Relaxed structures: ZrIn2Al

One point defect at a time was put into ZrIn2Al: Zr-on-In antisite; Al interstitial. The perfect cell has 36 atoms. Its lattice was held, and the atoms relaxed.

A neutral Zr-on-In antisite in ZrIn2Al (I4/mmm), 36-atom cell, relaxed in r2SCAN:
{"group": "I-4m2", "cell": {"a": 12.418, "c": 9.634}, "sites": [["Al", "2a", 0, 0, 0], ["Al", "8g", 0.1678, 0.1678, 0.5], ["Al", "8i", 0, 0.3346, 0.9941], ["In", "2c", 0, 0.5, 0.25], ["In", "8h", 0.1665, 0.3335, 0.25], ["In", "8h", 0.1678, 0.3322, 0.75], ["In", "8i", 0, 0.1662, 0.75], ["In", "8i", 0, 0.1675, 0.2536], ["Zr", "2b", 0, 0, 0.5], ["Zr", "2d", 0, 0.5, 0.75], ["Zr", "8g", 0.1644, 0.1644, 0], ["Zr", "8i", 0, 0.3333, 0.5008]]}

A neutral Zr-on-In antisite in ZrIn2Al (I4/mmm), 36-atom cell, relaxed in PBEsol:
{"group": "I-4m2", "cell": {"a": 12.342, "c": 9.533}, "sites": [["Al", "2b", 0, 0, 0.5], ["Al", "8g", 0.1677, 0.1677, 0], ["Al", "8i", 0, 0.3346, 0.4946], ["In", "2d", 0, 0.5, 0.75], ["In", "8h", 0.1665, 0.3335, 0.75], ["In", "8h", 0.1676, 0.3324, 0.25], ["In", "8i", 0, 0.1661, 0.2502], ["In", "8i", 0, 0.1675, 0.7534], ["Zr", "2a", 0, 0, 0], ["Zr", "2c", 0, 0.5, 0.25], ["Zr", "8g", 0.1646, 0.1646, 0.5], ["Zr", "8i", 0, 0.3335, 0.0011]]}

A neutral Al interstitial in ZrIn2Al (I4/mmm), 36-atom cell, relaxed in r2SCAN:
{"group": "I4/mmm", "cell": {"a": 12.418, "c": 9.634}, "sites": [["Al", "4e", 0, 0, 0.3781], ["Al", "8h", 0.171, 0.171, 0], ["Al", "8j", 0, 0.3325, 0.5], ["In", "4d", 0, 0.5, 0.25], ["In", "16k", 0.1675, 0.3325, 0.25], ["In", "16n", 0, 0.1781, 0.233], ["Zr", "2a", 0, 0, 0], ["Zr", "8h", 0.1599, 0.1599, 0.5], ["Zr", "8i", 0, 0.3363, 0]]}

A neutral Al interstitial in ZrIn2Al (I4/mmm), 36-atom cell, relaxed in PBEsol:
{"group": "I4/mmm", "cell": {"a": 12.342, "c": 9.533}, "sites": [["Al", "4e", 0, 0, 0.1224], ["Al", "8h", 0.1713, 0.1713, 0.5], ["Al", "8i", 0, 0.3324, 0], ["In", "4d", 0, 0.5, 0.25], ["In", "16k", 0.1675, 0.3325, 0.25], ["In", "16n", 0, 0.1784, 0.2672], ["Zr", "2b", 0, 0, 0.5], ["Zr", "8h", 0.1598, 0.1598, 0], ["Zr", "8j", 0, 0.3365, 0.5]]}
